Relaxed structures: Ge3SiO8

One point defect at a time was put into Ge3SiO8: Ge vacancy (site 1 of 2); Ge vacancy (site 2 of 2). The perfect cell has 48 atoms. Its lattice was held, and the atoms relaxed.

A neutral Ge vacancy (site 1 of 2) in Ge3SiO8 (P2/m), 48-atom cell, spin-polarized, relaxed in PBE (GPAW):
47
Lattice="-4.422 5.7206 0.0135 -4.422 -5.7206 0.0135 4.395 0 8.8553" pbc="T T T"
Ge -4.406 -2.851 0.024
Ge -8.828 -0.009 0.038
Ge -4.405 0.025 0.025
Ge -4.405 2.835 0.025
O -0.885 1.43 0.848
O -0.883 -1.455 0.864
O -5.305 -1.405 0.878
O -5.26 1.43 0.866
O -3.12 -2.838 1.378
O -7.542 -0.022 1.392
O -3.052 -0.016 1.423
O -3.052 2.876 1.423
Ge -2.204 -1.527 2.289
Ge -6.626 -1.333 2.303
Ge -2.208 1.43 2.276
O -1.246 -2.805 3.211
O -5.668 -0.055 3.224
O -1.31 0 3.154
O -1.31 2.86 3.154
O -3.602 1.43 3.647
O -3.67 -4.29 3.689
O -3.588 -1.47 3.654
O -3.588 4.33 3.654
Si -4.436 -0.008 4.432
Si -0.032 0.025 4.429
Si -0.032 2.836 4.429
Si -4.436 2.869 4.432
O -0.816 -4.29 5.25
O -0.824 -1.407 5.261
O -0.88 1.43 5.284
O -0.824 4.267 5.261
O -3.133 -2.873 5.711
O -3.153 -0.01 5.718
O 1.289 0.012 5.697
O -3.153 2.87 5.718
Ge -2.212 -4.29 6.588
Ge -2.242 -1.43 6.597
Ge -2.26 1.43 6.609
Ge -2.242 4.291 6.597
O 3.051 -0.01 7.448
O -1.371 -2.85 7.461
O -1.404 0.001 7.478
O -1.404 2.859 7.478
O -3.604 -1.454 7.978
O 0.818 -1.406 7.964
O -3.609 1.43 7.983
O 0.876 1.43 7.956

A neutral Ge vacancy (site 2 of 2) in Ge3SiO8 (P2/m), 48-atom cell, spin-polarized, relaxed in PBE (GPAW):
{"group": "C2/m", "cell": {"a": 8.844, "b": 11.441, "c": 9.886, "beta": 116.22}, "sites": [["Ge", "2b", 0, 0.5, 0], ["Ge", "4g", 0, 0.2433, 0], ["Ge", "8j", 0.1239, 0.1229, 0.7439], ["Ge", "8j", 0.124, 0.3743, 0.7437], ["O", "4i", 0.073, 0.5, 0.8401], ["O", "4i", 0.076, 0, 0.8395], ["O", "4i", 0.172, 0.5, 0.6421], ["O", "4i", 0.1776, 0, 0.6406], ["O", "8j", 0.0725, 0.2479, 0.841], ["O", "8j", 0.1108, 0.3741, 0.4091], ["O", "8j", 0.1135, 0.1247, 0.4081], ["O", "8j", 0.1456, 0.3746, 0.0977], ["O", "8j", 0.1542, 0.1288, 0.1043], ["O", "8j", 0.1721, 0.248, 0.6416], ["Si", "4f", 0.25, 0.25, 0.5], ["Si", "4i", 0.2483, 0.5, 0.5009]]}
